Crystal record: NaIBr6 (R-3)

This crystal was derived from AgIF6 (R-3) by replacing Ag by Na, then replacing F by Br.

PBEsol: plane-wave DFT (GPAW), gave the structure
HSE06: hybrid DFT (our DFT code), relaxed for itself
r2SCAN0+SOC: hybrid DFT (our DFT code), relaxed for itself

Computing times, on virtual CPUs of a shared AMD EPYC server
Method | k-points | One run
PBEsol (GPAW) | 5×5×5 | not given
r2SCAN (our DFT code) | 5×5×5 | 20 s on 1 CPU
r2SCAN-L (VASP) | 5×5×5 | not given
r2SCAN0+SOC (our DFT code) | 3×3×3 | 2.4 min on 4 CPUs
HSE06 (our DFT code) | 3×3×3 | 50 s on 1 CPU
One run is the wall time to compute the 8-atom cell from scratch, at fixed geometry with those k-points, plus any analysis of its bands, orbitals and charges, which differs between methods. Semilocal runs correct the energies, forces and stresses of r2SCAN0+SOC (our DFT code) and HSE06 (our DFT code) for a coarse k-mesh, and a single run's time leaves them out.

The formation energy's elemental references include the Br2 molecule and the I2 molecule. r2SCAN0 is a global hybrid on r2SCAN. r2SCAN0 typically makes a semiconductor's gap 0.7 eV too wide. The HSE06 k-mesh is coarse, which can put its gap about 0.05 eV off.

Band gap (eV): PBEsol gives 1.65, HSE06 gives 2.74, r2SCAN0+SOC gives 3.10
Formation energy (eV/atom): PBEsol gives −0.525, HSE06 gives −0.368
Volume per atom (Å³): PBEsol gives 32.02, HSE06 gives 34.79, r2SCAN0+SOC gives 33.08
Bulk modulus (GPa): PBEsol gives 13, HSE06 gives 9
Harmonic-mean electron mass (m_e): HSE06 gives 3.016
Shear modulus (GPa): PBEsol gives 5, HSE06 gives 4

In PBEsol the gap is nearly direct; the valence edge is mainly Br p; the conduction edge is mainly Br p and I p. Local-orbital vdW-DF-C09 in the program SIESTA disagrees on the formation energy, giving −0.946 eV/atom. PBEsol+SOC in our DFT code disagrees on the harmonic-mean electron mass, giving 3.969 m_e.

At 0 K, PBEsol finds no imaginary vibration at the zone centre.

data_NaIBr6
_symmetry_space_group_name_H-M 'R-3'
_symmetry_Int_Tables_number 148
_cell_length_a 6.821
_cell_length_b 6.821
_cell_length_c 19.073
_cell_angle_alpha 90
_cell_angle_beta 90
_cell_angle_gamma 120
loop_
_atom_site_label
_atom_site_fract_x
_atom_site_fract_y
_atom_site_fract_z
Br1 0.0329 0.3224 0.2465
Na1 0 0 0
I1 0 0 0.5

Na has 6 Br at 3.03 Å; I has 6 Br at 2.69 Å.